Ti2MoCr (Fm-3m)

Ti2MoCr was derived from V2MoCr (Fm-3m) by replacing V by Ti.

We optimised the atoms and lattice with plane-wave r2SCAN in VASP, keeping the symmetry. We then ran PBEsol+SOC (VASP) and MVS (VASP) on the result. For comparison we relaxed it with PBEsol (VASP).

Computing times, on virtual CPUs of a shared Intel Xeon server
Method | k-points | One run
r2SCAN (VASP) | 10×10×10 | 4.7 min on 1 CPU
PBEsol (VASP) | 10×10×10 | 1.9 min on 1 CPU
PBEsol+SOC (VASP) | 10×10×10 | 3.6 min on 4 CPUs
MVS (VASP) | 10×10×10 | 4.4 min on 1 CPU
LAK (VASP) | 10×10×10 | 5.3 min on 1 CPU
One run is the wall time to compute the 4-atom cell from scratch, at fixed geometry with those k-points, plus any analysis of its bands, orbitals and charges, which differs between methods.

r2SCAN tends to overstate a metal's moments. MVS is the meta-GGA “made very simple”, a forerunner of SCAN. The density of states is a broadened average over interpolated bands, and can be 20% or more from the value at the Fermi level itself. Bulk Ti2MoCr was computed with parallel spins. At its relaxed geometry under PBEsol, the lower of two antiparallel starts ends about 80 meV per magnetic atom lower, so the moment, gap and stability given are not the ground state's. That test may not hold for r2SCAN, which finds much larger moments.

{"space_group": "Fm-3m (No. 225)", "abc_angstrom": [6.311, 6.311, 6.311], "angles": [90, 90, 90], "sites": [["Ti", "8c", 0.25, 0.25, 0.25], ["Cr", "4b", 0, 0, 0.5], ["Mo", "4a", 0, 0, 0]]}

Formation energy (eV/atom): r2SCAN gives −0.020, PBEsol gives 0.040
Spin moment per atom (μB): r2SCAN gives 0.84, PBEsol gives 0.51, PBEsol+SOC gives 0.63, MVS gives 0.83
Volume per atom (Å³): r2SCAN gives 15.71, PBEsol gives 14.62
Bulk modulus (GPa): PBEsol gives 148
Density of states at E_F (states/eV per atom): r2SCAN gives 0.85, PBEsol gives 1.57, PBEsol+SOC gives 1.60, MVS gives 0.94
Shear modulus (GPa): PBEsol gives 42
Debye temperature from elasticity (K): PBEsol gives 340

It has no band gap in r2SCAN, and the states at the Fermi level are mainly Ti d and Mo d. In ABINIT, PBEsol gives a spin moment per atom of 0.58 μB (while in VASP it gives 0.51 μB).

At 0 K, PBEsol finds no imaginary vibration at the zone centre.